Relaxed structures: Zr2Fe3Ge

In Zr2Fe3Ge, one Ge atom in 6 was replaced by Al or Si. All runs used one cell of 36 atoms, in which the atoms and the lattice relaxed.

Zr2Fe3Ge (P63/mmc), spin-polarized, relaxed in HSE06 (doubtful):
{"group": "P6_3/mmc", "cell": {"a": 5.096, "c": 8.461}, "sites": [["Fe", "6h", 0.1703, 0.3407, 0.75], ["Ge", "2a", 0, 0, 0], ["Zr", "4f", "1/3", "2/3", 0.0596]]}

Al substituting for Ge in Zr2Fe3Ge (P63/mmc), 1 in 6, spin-polarized, relaxed in r2SCAN:
{"group": "P-31m", "cell": {"a": 8.692, "c": 8.316}, "sites": [["Al", "1a", 0, 0, 0], ["Fe", "6k", 0, 0.1709, 0.7504], ["Fe", "12l", 0.1619, 0.495, 0.7498], ["Ge", "1b", 0, 0, 0.5], ["Ge", "2c", "1/3", "2/3", 0], ["Ge", "2d", "1/3", "2/3", 0.5], ["Zr", "6k", 0, 0.3334, 0.4351], ["Zr", "6k", 0, 0.3341, 0.0644]]}

Al substituting for Ge in Zr2Fe3Ge (P63/mmc), 1 in 6, spin-polarized, relaxed in PBEsol:
{"group": "P-31m", "cell": {"a": 8.578, "c": 8.048}, "sites": [["Al", "1a", 0, 0, 0], ["Fe", "6k", 0, 0.1727, 0.7499], ["Fe", "12l", 0.1605, 0.4937, 0.7498], ["Ge", "1b", 0, 0, 0.5], ["Ge", "2c", "1/3", "2/3", 0], ["Ge", "2d", "1/3", "2/3", 0.5], ["Zr", "6k", 0, 0.3336, 0.4339], ["Zr", "6k", 0, 0.3342, 0.0656]]}

Al substituting for Ge in Zr2Fe3Ge (P63/mmc), 1 in 6, spin-polarized, relaxed in HSE06 (doubtful):
{"group": "P-31m", "cell": {"a": 8.887, "c": 8.415}, "sites": [["Al", "1a", 0, 0, 0], ["Fe", "6k", 0, 0.1716, 0.7518], ["Fe", "12l", 0.1611, 0.4957, 0.7491], ["Ge", "1b", 0, 0, 0.5], ["Ge", "2c", "1/3", "2/3", 0], ["Ge", "2d", "1/3", "2/3", 0.5], ["Zr", "6k", 0, 0.3326, 0.4422], ["Zr", "6k", 0, 0.3338, 0.0569]]}

Si substituting for Ge in Zr2Fe3Ge (P63/mmc), 1 in 6, spin-polarized, relaxed in r2SCAN:
{"group": "P-31m", "cell": {"a": 8.679, "c": 8.289}, "sites": [["Fe", "6k", 0, 0.1698, 0.2469], ["Fe", "12l", 0.1618, 0.4948, 0.25], ["Ge", "1b", 0, 0, 0.5], ["Ge", "2c", "1/3", "2/3", 0], ["Ge", "2d", "1/3", "2/3", 0.5], ["Si", "1a", 0, 0, 0], ["Zr", "6k", 0, 0.3319, 0.936], ["Zr", "6k", 0, 0.3332, 0.5644]]}

Si substituting for Ge in Zr2Fe3Ge (P63/mmc), 1 in 6, spin-polarized, relaxed in PBEsol:
{"group": "P-31m", "cell": {"a": 8.563, "c": 8.03}, "sites": [["Fe", "6k", 0, 0.1709, 0.7533], ["Fe", "12l", 0.1605, 0.4935, 0.75], ["Ge", "1b", 0, 0, 0.5], ["Ge", "2c", "1/3", "2/3", 0], ["Ge", "2d", "1/3", "2/3", 0.5], ["Si", "1a", 0, 0, 0], ["Zr", "6k", 0, 0.3321, 0.0654], ["Zr", "6k", 0, 0.3332, 0.4341]]}

Si substituting for Ge in Zr2Fe3Ge (P63/mmc), 1 in 6, spin-polarized, relaxed in HSE06 (doubtful):
{"group": "P-31m", "cell": {"a": 8.85, "c": 8.404}, "sites": [["Fe", "6k", 0, 0.17, 0.7544], ["Fe", "12l", 0.1615, 0.4956, 0.7494], ["Ge", "1b", 0, 0, 0.5], ["Ge", "2c", "1/3", "2/3", 0], ["Ge", "2d", "1/3", "2/3", 0.5], ["Si", "1a", 0, 0, 0], ["Zr", "6k", 0, 0.3313, 0.058], ["Zr", "6k", 0, 0.3323, 0.4422]]}
